Relaxed structures from a DFT study of Mo on Nb's site in Nb2O5 (C2/c)

They can include metastable forms and reference structures, such as a clean host or a free molecule. Learned potentials proposed many of the starting structures, and made any amorphous part.

A periodic cell (MoNb19O50, charge +1), relaxed in r2SCAN:
70
Lattice="6.3972 -7.3394 0.0298 -7.8231 -2.4465 5.3619 -4.9713 -7.3394 -5.4214" pbc="T T T"
Nb -0.74 -13.485 -4.055
Nb -3.551 -11.034 -4.078
O -5.24 -6.809 -4.067
Mo -3.537 -6.15 -4.05
O -1.727 -15.034 -3.4
O -1.743 -10.14 -3.393
O 2.179 -12.001 -2.873
O -4.268 -9.517 -2.901
O -7.115 -10.062 -2.551
O -0.708 -12.503 -2.532
O -0.703 -7.611 -2.526
O -3.235 -6.973 -2.063
O -3.227 -11.868 -2.045
O 3.168 -9.437 -1.998
Nb -4.216 -13.372 -1.379
O 0.372 -10.251 -1.355
Nb -7.825 -8.533 -1.383
Nb -4.253 -8.51 -1.382
O -6.044 -7.796 -1.39
Nb -1.419 -6.08 -1.359
O 0.361 -5.342 -1.352
O -6.03 -12.724 -1.349
Nb 2.162 -10.975 -1.346
Nb -1.414 -10.947 -1.347
Nb 2.146 -6.075 -1.349
O -2.481 -14.336 -0.7
O -8.867 -11.856 -0.717
O -2.45 -9.422 -0.711
O 3.955 -6.98 -0.672
O -2.443 -4.536 -0.705
O -4.973 -10.069 -0.218
O 1.423 -7.601 -0.164
O -4.97 -5.183 -0.219
O 1.427 -2.693 -0.176
O -4.977 -14.997 -0.108
O -7.815 -14.406 0.142
O -1.444 -11.967 0.164
O -7.851 -9.514 0.153
O -1.432 -7.066 0.17
O -1.421 -2.163 0.186
O -3.961 -12.614 0.666
O -10.404 -10.062 0.711
O -3.948 -7.708 0.661
O 2.467 -5.247 0.713
O -3.95 -2.811 0.656
O -6.751 -11.787 1.333
Nb -8.514 -11.069 1.318
Nb -4.956 -11.045 1.317
O -0.358 -9.335 1.335
Nb -2.142 -8.604 1.347
O -6.756 -6.895 1.304
Nb -8.539 -6.17 1.31
Nb -4.965 -6.17 1.309
O -0.355 -4.443 1.348
Nb -2.142 -3.715 1.337
Nb 1.425 -8.609 1.351
O -9.595 -7.718 1.941
O -3.166 -10.151 1.985
O -3.176 -5.246 1.997
O -5.688 -9.52 2.49
O -5.713 -4.615 2.464
O 0.709 -7.093 2.56
O -8.538 -5.178 2.836
O -2.14 -7.605 2.869
O -4.661 -6.975 3.368
O -4.66 -2.092 3.369
Nb -2.852 -10.973 4.037
O -1.072 -10.238 4.041
Nb -2.86 -6.068 4.038
Nb -5.686 -3.637 3.983

A periodic cell (MoNb19O50, charge -1, atomic moments summing to 1.9 μB), relaxed in r2SCAN:
70
Lattice="6.3972 -7.3394 0.0298 -7.8231 -2.4465 5.3619 -4.9713 -7.3394 -5.4214" pbc="T T T"
Nb -0.675 -13.528 -4.062
Nb -3.546 -11.076 -4.062
O -5.293 -6.816 -4.079
Mo -3.509 -6.098 -4.01
O -1.729 -15.063 -3.4
O -1.762 -10.146 -3.395
O 2.152 -11.972 -2.876
O -4.282 -9.526 -2.898
O -0.716 -12.504 -2.526
O -7.098 -10.07 -2.546
O -0.702 -7.607 -2.52
O -3.217 -6.98 -2.055
O -3.251 -11.888 -2.021
O 3.163 -9.422 -2.005
O -6.038 -12.708 -1.36
Nb -1.426 -10.989 -1.38
O 0.35 -10.25 -1.363
Nb -7.815 -8.52 -1.391
Nb -4.243 -8.516 -1.386
O -6.031 -7.787 -1.386
Nb -1.42 -6.078 -1.362
Nb -4.259 -13.448 -1.342
Nb 2.143 -10.969 -1.339
Nb 2.141 -6.075 -1.336
O 0.361 -5.336 -1.344
O -2.438 -14.318 -0.705
O -8.849 -11.873 -0.731
O -2.449 -9.419 -0.711
O 3.939 -6.982 -0.672
O -2.45 -4.54 -0.707
O -4.924 -14.99 -0.177
O -4.976 -10.057 -0.212
O 1.417 -7.622 -0.189
O -4.98 -5.166 -0.203
O 1.418 -2.721 -0.16
O -7.825 -14.405 0.139
O -7.806 -9.501 0.144
O -1.436 -11.96 0.173
O -1.422 -7.063 0.172
O -1.422 -2.165 0.18
O -10.337 -10.137 0.643
O -3.955 -12.591 0.685
O -3.948 -7.691 0.669
O 2.447 -5.26 0.698
O -3.94 -2.802 0.659
O -6.777 -11.763 1.298
Nb -4.995 -11.051 1.317
Nb -8.585 -11.031 1.297
O -0.359 -9.336 1.343
Nb -2.145 -8.618 1.33
O -6.751 -6.882 1.319
Nb -8.543 -6.151 1.311
Nb -4.978 -6.151 1.334
O -0.372 -4.445 1.335
Nb -2.152 -3.713 1.338
Nb 1.425 -8.587 1.364
O -9.535 -7.698 1.949
O -3.171 -10.146 1.988
O -3.168 -5.251 1.996
O -5.691 -9.511 2.49
O 0.719 -7.076 2.507
O -5.681 -4.623 2.527
O -2.139 -7.61 2.855
O -8.526 -5.169 2.856
O -4.658 -6.986 3.369
O -4.651 -2.092 3.366
Nb -2.86 -10.977 4.032
O -1.086 -10.229 4.027
Nb -2.857 -6.075 4.036
Nb -5.698 -3.6 4.058

A periodic cell (MoNb19O50, charge -3), relaxed in r2SCAN:
70
Lattice="6.3972 -7.3394 0.0298 -7.8231 -2.4465 5.3619 -4.9713 -7.3394 -5.4214" pbc="T T T"
Nb -0.667 -13.527 -4.091
O -5.27 -6.805 -4.081
Nb -3.542 -11.1 -4.036
Mo -3.508 -6.109 -3.998
O -1.725 -15.064 -3.403
O -1.775 -10.153 -3.406
O 2.183 -11.995 -2.878
O -4.288 -9.53 -2.891
O -7.091 -10.076 -2.55
O -0.704 -12.519 -2.534
O -0.687 -7.615 -2.528
O -3.201 -6.989 -2.066
O -3.243 -11.886 -2.017
O 3.179 -9.422 -2.02
O -6.033 -12.711 -1.373
Nb -1.427 -11.009 -1.404
O 0.358 -10.265 -1.394
Nb -7.812 -8.532 -1.409
Nb -4.239 -8.533 -1.366
O -6.018 -7.799 -1.381
Nb -1.414 -6.097 -1.376
Nb -4.264 -13.473 -1.325
Nb 2.139 -10.992 -1.312
Nb 2.129 -6.093 -1.339
O 0.361 -5.333 -1.347
O -2.441 -14.33 -0.703
O -8.835 -11.883 -0.731
O -2.432 -9.412 -0.708
O 3.923 -6.987 -0.678
O -2.438 -4.557 -0.705
O -4.926 -14.981 -0.169
O -4.958 -10.067 -0.204
O 1.409 -7.637 -0.211
O -4.975 -5.177 -0.201
O 1.429 -2.721 -0.136
O -7.825 -14.413 0.128
O -7.795 -9.505 0.137
O -1.432 -11.969 0.167
O -1.406 -7.069 0.177
O -1.409 -2.164 0.178
O -10.308 -10.121 0.638
O -3.919 -2.79 0.647
O -3.957 -12.603 0.683
O -3.933 -7.696 0.664
O 2.433 -5.28 0.693
O -6.768 -11.779 1.267
Nb -4.988 -11.068 1.338
Nb -8.57 -11.041 1.278
O -0.351 -9.353 1.343
Nb -2.122 -8.631 1.311
O -6.756 -6.888 1.314
Nb -8.546 -6.148 1.299
O -0.377 -4.444 1.329
Nb -2.158 -3.712 1.319
Nb 1.435 -8.57 1.378
Nb -4.985 -6.165 1.353
O -3.16 -10.154 1.978
O -9.544 -7.709 1.957
O -3.171 -5.258 1.996
O -5.7 -9.515 2.47
O 0.719 -7.08 2.487
O -5.668 -4.631 2.529
O -2.133 -7.622 2.853
O -8.517 -5.177 2.855
O -4.66 -6.994 3.375
O -4.639 -2.106 3.362
Nb -2.863 -10.983 4.021
O -1.08 -10.238 4.018
Nb -2.852 -6.082 4.006
Nb -5.701 -3.616 4.08

A periodic cell (MoNb19O50, charge -3, atomic moments summing to 3.8 μB), relaxed in r2SCAN:
70
Lattice="6.3972 -7.3394 0.0298 -7.8231 -2.4465 5.3619 -4.9713 -7.3394 -5.4214" pbc="T T T"
Nb -0.66 -13.543 -4.078
O -5.328 -6.864 -4.094
Nb -3.546 -11.102 -4.036
Mo -3.498 -6.135 -3.932
O -1.726 -15.072 -3.399
O -1.756 -10.16 -3.395
O 2.136 -11.96 -2.859
O -4.282 -9.533 -2.895
O -0.697 -12.527 -2.521
O -7.095 -10.072 -2.549
O -0.712 -7.609 -2.518
O -3.246 -11.896 -2.021
O 3.165 -9.42 -2.002
O -3.225 -7.002 -1.989
O -6.058 -12.67 -1.382
Nb -1.472 -11.044 -1.389
O 0.314 -10.265 -1.365
Nb -7.818 -8.525 -1.39
Nb -4.254 -8.55 -1.356
O -6.033 -7.796 -1.383
Nb -4.315 -13.544 -1.287
Nb 2.103 -10.967 -1.327
Nb -1.439 -6.078 -1.348
Nb 2.137 -6.078 -1.323
O 0.358 -5.36 -1.336
O -2.401 -14.312 -0.696
O -8.844 -11.884 -0.732
O -2.447 -9.438 -0.698
O 3.951 -6.978 -0.672
O -2.467 -4.535 -0.697
O -4.936 -14.956 -0.211
O -4.976 -10.062 -0.187
O 1.437 -7.641 -0.195
O -4.991 -5.179 -0.201
O 1.415 -2.738 -0.15
O -7.817 -14.402 0.145
O -7.79 -9.51 0.149
O -1.425 -11.957 0.2
O -1.413 -7.063 0.187
O -1.436 -2.167 0.18
O -10.307 -10.179 0.611
O -3.947 -12.598 0.689
O -3.939 -7.696 0.677
O 2.444 -5.27 0.688
O -3.959 -2.818 0.672
O -6.774 -11.776 1.308
Nb -4.999 -11.075 1.344
Nb -8.597 -11.033 1.298
O -0.362 -9.331 1.335
Nb -2.155 -8.623 1.323
O -6.747 -6.896 1.339
Nb -8.524 -6.161 1.319
O -0.377 -4.452 1.326
Nb -2.153 -3.708 1.327
Nb 1.424 -8.588 1.38
Nb -4.971 -6.142 1.356
O -3.177 -10.158 2.007
O -9.524 -7.688 1.963
O -3.162 -5.256 1.997
O -5.691 -9.52 2.496
O 0.713 -7.073 2.489
O -5.672 -4.635 2.531
O -2.133 -7.614 2.857
O -8.512 -5.178 2.873
O -4.646 -6.997 3.367
O -4.646 -2.09 3.366
Nb -2.864 -10.982 4.016
O -1.078 -10.24 4.028
Nb -2.849 -6.076 4.029
Nb -5.696 -3.617 4.085

A periodic cell (MoNb19O50, charge -2, atomic moments summing to 2.8 μB), relaxed in r2SCAN:
70
Lattice="6.3972 -7.3394 0.0298 -7.8231 -2.4465 5.3619 -4.9713 -7.3394 -5.4214" pbc="T T T"
Nb -0.658 -13.532 -4.081
O -5.329 -6.853 -4.104
Nb -3.542 -11.095 -4.04
Mo -3.497 -6.124 -3.944
O -1.728 -15.068 -3.407
O -1.758 -10.147 -3.401
O 2.141 -11.952 -2.864
O -4.283 -9.523 -2.896
O -7.094 -10.067 -2.554
O -0.696 -12.517 -2.528
O -0.704 -7.599 -2.526
O -3.244 -11.887 -2.026
O 3.165 -9.407 -2.009
O -3.214 -6.991 -1.998
O -6.057 -12.657 -1.386
Nb -1.471 -11.034 -1.393
O 0.319 -10.254 -1.377
Nb -7.819 -8.513 -1.395
Nb -4.249 -8.537 -1.366
O -6.025 -7.791 -1.384
Nb -4.311 -13.536 -1.296
Nb 2.105 -10.957 -1.336
Nb -1.436 -6.072 -1.349
Nb 2.139 -6.064 -1.341
O 0.356 -5.343 -1.348
O -2.397 -14.305 -0.702
O -8.842 -11.875 -0.743
O -2.443 -9.425 -0.7
O 3.938 -6.976 -0.683
O -2.451 -4.529 -0.708
O -4.932 -14.943 -0.218
O -4.97 -10.053 -0.194
O 1.422 -7.632 -0.207
O -4.984 -5.167 -0.205
O 1.42 -2.725 -0.145
O -7.823 -14.397 0.135
O -7.789 -9.499 0.138
O -1.421 -11.951 0.191
O -1.41 -7.057 0.18
O -1.427 -2.158 0.18
O -10.305 -10.17 0.601
O -3.943 -12.586 0.689
O -3.941 -7.684 0.677
O 2.432 -5.263 0.68
O -3.947 -2.802 0.667
O -6.775 -11.765 1.286
Nb -5.002 -11.068 1.329
Nb -8.6 -11.023 1.292
O -0.355 -9.332 1.344
Nb -2.144 -8.626 1.326
O -6.743 -6.888 1.329
Nb -8.53 -6.147 1.317
Nb -4.975 -6.141 1.342
O -0.378 -4.439 1.322
Nb -2.158 -3.706 1.332
Nb 1.43 -8.568 1.364
O -3.166 -10.143 1.992
O -9.516 -7.676 1.959
O -3.161 -5.252 1.99
O -5.69 -9.511 2.489
O 0.718 -7.068 2.482
O -5.671 -4.624 2.528
O -2.134 -7.606 2.849
O -8.516 -5.162 2.863
O -4.658 -6.986 3.363
O -4.649 -2.089 3.372
Nb -2.867 -10.976 4.025
O -1.086 -10.228 4.019
Nb -2.843 -6.061 4.028
Nb -5.701 -3.604 4.072

A periodic cell (MoNb19O50, atomic moments summing to 0.9 μB), relaxed in r2SCAN:
70
Lattice="6.3972 -7.3394 0.0298 -7.8231 -2.4465 5.3619 -4.9713 -7.3394 -5.4214" pbc="T T T"
Nb -0.677 -13.524 -4.051
Nb -3.542 -11.055 -4.091
O -5.281 -6.849 -4.057
Mo -3.516 -6.113 -4.039
O -1.737 -15.047 -3.397
O -1.754 -10.15 -3.396
O 2.137 -11.986 -2.878
O -4.27 -9.518 -2.907
O -0.723 -12.508 -2.52
O -7.105 -10.066 -2.546
O -0.714 -7.612 -2.519
O -3.233 -6.964 -2.072
O -3.244 -11.865 -2.041
O 3.164 -9.43 -2.005
Nb -4.215 -13.375 -1.375
Nb -1.401 -10.963 -1.368
Nb 2.159 -10.978 -1.351
O 0.367 -10.241 -1.357
Nb -7.817 -8.524 -1.388
Nb -4.241 -8.514 -1.39
O -6.035 -7.796 -1.382
Nb -1.416 -6.078 -1.36
O -6.027 -12.726 -1.343
Nb 2.149 -6.07 -1.338
O 0.362 -5.34 -1.343
O -2.466 -14.319 -0.7
O -8.853 -11.871 -0.729
O -2.45 -9.42 -0.718
O 3.945 -6.982 -0.666
O -2.448 -4.537 -0.705
O -4.972 -10.062 -0.219
O 1.419 -7.607 -0.166
O -4.976 -5.169 -0.213
O 1.411 -2.727 -0.195
O -4.945 -15.003 -0.117
O -7.815 -14.414 0.147
O -7.828 -9.499 0.148
O -1.444 -11.956 0.167
O -1.429 -7.063 0.169
O -1.424 -2.17 0.18
O -3.966 -12.608 0.672
O -10.37 -10.144 0.65
O -3.946 -7.693 0.663
O 2.462 -5.251 0.704
O -3.947 -2.81 0.665
O -6.776 -11.756 1.305
Nb -8.577 -11.038 1.302
Nb -4.989 -11.046 1.314
O -0.36 -9.329 1.34
Nb -2.149 -8.611 1.34
O -6.751 -6.882 1.312
Nb -8.541 -6.16 1.31
Nb -4.972 -6.151 1.324
O -0.36 -4.446 1.35
Nb -2.142 -3.719 1.343
Nb 1.429 -8.608 1.356
O -9.557 -7.707 1.949
O -3.175 -10.146 1.987
O -3.161 -5.253 1.999
O -5.692 -9.517 2.498
O -5.683 -4.621 2.506
O 0.701 -7.09 2.558
O -8.532 -5.168 2.842
O -2.136 -7.61 2.864
O -4.652 -6.984 3.367
O -4.655 -2.086 3.372
Nb -2.857 -10.976 4.035
O -1.083 -10.227 4.028
Nb -2.855 -6.076 4.044
Nb -5.696 -3.606 4.033

A periodic cell (MoNb47O120, charge +1), relaxed in r2SCAN:
168
Lattice="-12.7944 0 -0.0595 -3.5454 7.3394 -10.813 -3.5454 -7.3394 -10.813" pbc="T T T"
O -17.493 -0.274 -20.908
O -7.346 0.522 -20.264
O -10.225 -0.354 -19.643
O -12.76 0.28 -19.15
O -15.614 -0.274 -18.784
O -11.737 -2.079 -18.257
O -18.143 0.375 -18.325
Nb -9.935 -1.182 -17.578
Nb -6.366 -1.176 -17.58
O -8.149 -0.449 -17.596
Nb -16.334 1.264 -17.622
Nb -12.759 1.271 -17.62
O -14.551 1.994 -17.63
O -17.36 -2.078 -16.969
O -17.36 2.806 -16.975
O -10.961 0.365 -16.94
O -13.489 -0.271 -16.464
O -7.089 -2.719 -16.415
O -7.088 2.165 -16.426
O -16.334 0.28 -16.093
O -9.935 2.731 -16.059
O -9.932 -2.164 -16.044
O -12.46 -2.8 -15.557
O -12.457 2.085 -15.573
O -6.057 -0.357 -15.54
O -8.873 -4.433 -14.878
Nb -10.66 -3.71 -14.882
Nb -7.086 -3.708 -14.884
O -15.265 -1.986 -14.913
Nb -17.053 -1.266 -14.919
Nb -13.484 -1.249 -14.931
O -8.87 0.459 -14.888
Nb -10.654 1.187 -14.889
Nb -7.084 1.184 -14.888
O -15.267 2.902 -14.927
Nb -17.054 3.626 -14.926
Nb -13.481 3.621 -14.926
O -5.277 -2.809 -14.205
O -11.679 -0.355 -14.238
O -5.282 2.088 -14.216
O -11.695 4.545 -14.238
O -14.199 0.285 -13.755
O -14.228 5.182 -13.771
O -14.21 -4.628 -13.702
O -7.799 -2.168 -13.716
O -7.806 2.726 -13.724
O -17.045 -5.173 -13.382
O -10.656 -2.717 -13.351
O -17.045 -0.275 -13.389
O -10.659 2.184 -13.36
O -17.047 4.614 -13.393
O -13.178 -2.071 -12.876
O -13.181 2.823 -12.869
O -6.773 -4.534 -12.831
O -6.771 0.364 -12.841
O -6.777 5.253 -12.842
Nb -11.373 -6.081 -12.192
Nb -7.795 -6.075 -12.189
O -9.59 -5.355 -12.176
Nb -14.156 -3.581 -12.214
Nb -4.969 -3.631 -12.166
O -15.966 -2.932 -12.192
Nb -11.353 -1.165 -12.193
Nb -7.785 -1.177 -12.186
O -9.574 -0.446 -12.184
Nb -14.195 1.272 -12.222
Nb -4.97 1.271 -12.166
O -15.979 1.998 -12.222
Nb -11.381 3.726 -12.194
Nb -7.802 3.712 -12.191
O -9.592 4.442 -12.187
Nb -14.21 6.145 -12.242
Nb -4.977 6.153 -12.172
O -12.423 -4.544 -11.536
O -5.989 -2.09 -11.514
O -12.39 0.367 -11.549
O -5.995 2.814 -11.516
O -12.416 5.28 -11.523
O -14.911 -0.279 -11.057
O -8.515 -2.726 -11.022
O -8.517 2.174 -11.022
O -14.912 4.648 -11.037
O -8.511 7.062 -11.019
O -14.917 -5.213 -10.943
O -11.398 -7.065 -10.653
O -11.38 -2.176 -10.669
O -11.372 2.738 -10.665
O -4.945 -4.626 -10.632
O -4.965 0.282 -10.634
O -4.962 5.183 -10.629
O -13.898 -2.824 -10.172
O -13.889 2.093 -10.174
O -7.466 -5.256 -10.127
O -7.486 -0.359 -10.14
O -7.484 4.535 -10.143
Mo -14.898 -6.155 -9.497
Nb -5.697 -6.14 -9.477
O -10.299 -4.438 -9.499
Nb -12.084 -3.713 -9.5
Nb -8.511 -3.7 -9.486
O -3.899 -1.991 -9.463
Nb -14.913 -1.258 -9.521
Nb -5.684 -1.259 -9.467
O -10.299 0.463 -9.498
Nb -12.085 1.185 -9.5
Nb -8.51 1.186 -9.49
O -3.896 2.905 -9.47
Nb -14.909 3.632 -9.518
Nb -5.684 3.629 -9.469
O -10.287 5.34 -9.48
Nb -12.051 6.06 -9.491
Nb -8.492 6.076 -9.489
O -13.14 -5.268 -8.872
O -13.106 -0.361 -8.852
O -13.107 4.549 -8.851
O -6.705 -2.806 -8.819
O -6.707 2.091 -8.816
O -2.792 -4.66 -8.308
O -9.232 -2.167 -8.329
O -2.834 0.279 -8.298
O -9.229 2.727 -8.321
O -2.836 5.173 -8.295
O -12.082 -2.731 -7.969
O -12.079 2.177 -7.97
O -5.668 -5.171 -7.948
O -5.679 -0.274 -7.932
O -5.676 4.621 -7.938
O -14.601 -2.095 -7.479
O -14.598 2.814 -7.478
O -8.186 -4.528 -7.448
O -8.202 0.365 -7.442
Nb -6.399 -3.611 -6.77
Nb -2.816 -3.637 -6.771
O -4.6 -2.916 -6.786
Nb -12.799 -1.176 -6.804
Nb -9.227 -1.172 -6.795
O -11.013 -0.453 -6.801
Nb -6.399 1.271 -6.768
Nb -2.827 1.272 -6.766
O -4.612 1.996 -6.766
Nb -12.794 3.714 -6.797
Nb -9.221 3.719 -6.792
O -11.008 4.442 -6.799
O -13.82 0.365 -6.153
O -7.42 -2.076 -6.119
O -7.423 2.813 -6.113
O -9.941 -2.724 -5.638
O -3.547 -0.278 -5.606
O -9.948 2.179 -5.617
O -12.793 -2.167 -5.276
O -12.791 2.729 -5.266
O -6.397 0.285 -5.234
O -2.52 -2.815 -4.742
O -8.921 -0.356 -4.746
O -2.518 2.087 -4.719
O -5.331 -1.988 -4.079
Nb -7.115 -1.259 -4.073
Nb -3.54 -1.268 -4.078
O -11.726 0.458 -4.099
Nb -13.512 1.182 -4.104
Nb -9.942 1.184 -4.092
O -1.742 -0.362 -3.403
O -8.142 2.088 -3.41
O -4.262 0.276 -2.906
O -7.113 -0.276 -2.534
O -9.641 0.357 -2.035
O -12.442 -0.45 -1.404
O -2.441 0.365 -0.697

A periodic cell (MoNb47O120, charge -1, atomic moments summing to 1.9 μB), relaxed in r2SCAN:
168
Lattice="-12.7944 0 -0.0595 -3.5454 7.3394 -10.813 -3.5454 -7.3394 -10.813" pbc="T T T"
O -17.421 -0.365 -20.988
O -7.427 0.52 -20.285
O -10.26 -0.379 -19.623
O -12.783 0.281 -19.127
O -15.627 -0.277 -18.765
O -11.757 -2.087 -18.256
O -18.139 0.365 -18.304
Nb -9.953 -1.172 -17.596
Nb -6.378 -1.168 -17.594
O -8.166 -0.446 -17.595
Nb -16.336 1.27 -17.612
Nb -12.771 1.267 -17.593
O -14.558 2 -17.595
O -17.368 -2.075 -16.973
O -17.367 2.806 -16.961
O -10.974 0.364 -16.927
O -7.089 -2.716 -16.419
O -13.492 -0.279 -16.423
O -7.097 2.167 -16.415
O -9.945 -2.168 -16.064
O -16.342 0.283 -16.078
O -9.942 2.721 -16.043
O -12.464 -2.815 -15.564
O -6.071 -0.358 -15.539
O -12.469 2.095 -15.544
O -8.869 -4.435 -14.897
Nb -10.657 -3.711 -14.895
Nb -7.085 -3.706 -14.889
O -15.28 -1.994 -14.916
Nb -17.062 -1.263 -14.925
Nb -13.488 -1.28 -14.896
O -8.88 0.458 -14.882
Nb -10.67 1.188 -14.879
Nb -7.095 1.18 -14.881
O -15.276 2.906 -14.901
Nb -17.062 3.627 -14.916
Nb -13.493 3.647 -14.886
O -5.285 -2.806 -14.216
O -11.689 -0.363 -14.236
O -5.29 2.083 -14.209
O -11.675 4.527 -14.229
O -14.185 -4.621 -13.761
O -7.808 -2.167 -13.723
O -14.21 0.271 -13.74
O -7.809 2.726 -13.716
O -14.188 5.171 -13.702
O -17.048 -5.17 -13.389
O -10.647 -2.727 -13.361
O -17.055 -0.281 -13.387
O -17.059 4.611 -13.381
O -10.654 2.166 -13.342
O -13.177 -2.103 -12.857
O -13.173 2.804 -12.851
O -6.776 -4.53 -12.844
O -6.782 0.36 -12.835
O -6.782 5.255 -12.835
Nb -11.365 -6.073 -12.196
Nb -7.799 -6.069 -12.181
O -9.578 -5.342 -12.2
Nb -14.206 -3.677 -12.181
Nb -4.98 -3.628 -12.161
O -15.978 -2.922 -12.2
Nb -11.39 -1.194 -12.194
Nb -7.812 -1.184 -12.185
O -9.595 -0.463 -12.193
Nb -14.199 1.262 -12.21
Nb -4.979 1.262 -12.164
O -15.987 1.987 -12.216
Nb -11.376 3.718 -12.181
Nb -7.802 3.714 -12.181
O -9.586 4.438 -12.184
Nb -14.207 6.198 -12.172
Nb -4.979 6.158 -12.163
O -12.366 -4.524 -11.539
O -5.997 -2.08 -11.512
O -12.397 0.36 -11.538
O -5.999 2.808 -11.514
O -12.394 5.253 -11.539
O -14.851 -5.208 -11.031
O -8.52 -2.722 -11.023
O -14.917 -0.28 -11.047
O -8.521 2.163 -11.025
O -14.927 4.615 -11.046
O -8.519 7.066 -11.022
O -11.348 -7.051 -10.663
O -11.36 -2.163 -10.654
O -11.364 2.726 -10.65
O -4.972 -4.61 -10.634
O -4.969 0.279 -10.63
O -4.971 5.172 -10.627
O -7.489 -5.248 -10.15
O -13.882 -2.805 -10.155
O -13.889 2.081 -10.166
O -7.491 -0.362 -10.14
O -7.497 4.529 -10.14
Nb -5.651 -6.187 -9.472
Mo -14.875 -6.101 -9.454
O -10.289 -4.437 -9.489
Nb -12.077 -3.711 -9.489
Nb -8.504 -3.723 -9.493
O -3.902 -1.995 -9.461
Nb -14.908 -1.27 -9.515
Nb -5.688 -1.271 -9.469
O -10.3 0.453 -9.491
Nb -12.085 1.179 -9.495
Nb -8.514 1.179 -9.489
O -3.908 2.902 -9.464
Nb -14.913 3.625 -9.52
Nb -5.694 3.631 -9.467
O -10.315 5.375 -9.503
Nb -12.128 6.1 -9.502
Nb -8.529 6.077 -9.488
O -13.072 -5.252 -8.85
O -6.71 -2.805 -8.817
O -13.106 -0.362 -8.844
O -6.712 2.083 -8.821
O -13.116 4.526 -8.842
O -2.828 -4.622 -8.302
O -9.23 -2.166 -8.324
O -2.834 0.279 -8.297
O -9.234 2.728 -8.335
O -2.845 5.17 -8.302
O -12.081 2.168 -7.961
O -5.69 -5.171 -7.931
O -12.07 -2.724 -7.949
O -5.68 -0.276 -7.938
O -5.683 4.607 -7.929
O -14.598 -2.082 -7.474
O -14.606 2.809 -7.471
O -8.217 -4.53 -7.44
O -8.202 0.364 -7.445
Nb -6.391 -3.649 -6.778
Nb -2.828 -3.628 -6.764
O -4.618 -2.903 -6.773
Nb -12.791 -1.185 -6.798
Nb -9.217 -1.188 -6.789
O -11.008 -0.458 -6.793
Nb -6.401 1.264 -6.774
Nb -2.828 1.264 -6.764
O -4.614 1.99 -6.77
Nb -12.802 3.719 -6.807
Nb -9.23 3.708 -6.796
O -11.014 4.438 -6.797
O -13.822 0.361 -6.151
O -7.424 -2.09 -6.122
O -7.422 2.809 -6.129
O -9.953 -2.715 -5.612
O -3.551 -0.279 -5.602
O -9.942 2.161 -5.645
O -12.794 -2.167 -5.26
O -12.798 2.726 -5.274
O -6.389 0.278 -5.243
O -2.521 -2.807 -4.717
O -8.91 -0.358 -4.743
O -2.521 2.085 -4.72
O -5.328 -1.991 -4.074
Nb -7.12 -1.268 -4.08
Nb -3.546 -1.263 -4.067
O -11.727 0.454 -4.109
Nb -13.511 1.18 -4.109
Nb -9.943 1.193 -4.096
O -1.74 -0.362 -3.396
O -8.124 2.083 -3.438
O -4.256 0.277 -2.902
O -7.1 -0.281 -2.548
O -9.623 0.369 -2.051
O -12.452 -0.447 -1.422
O -2.453 0.36 -0.699
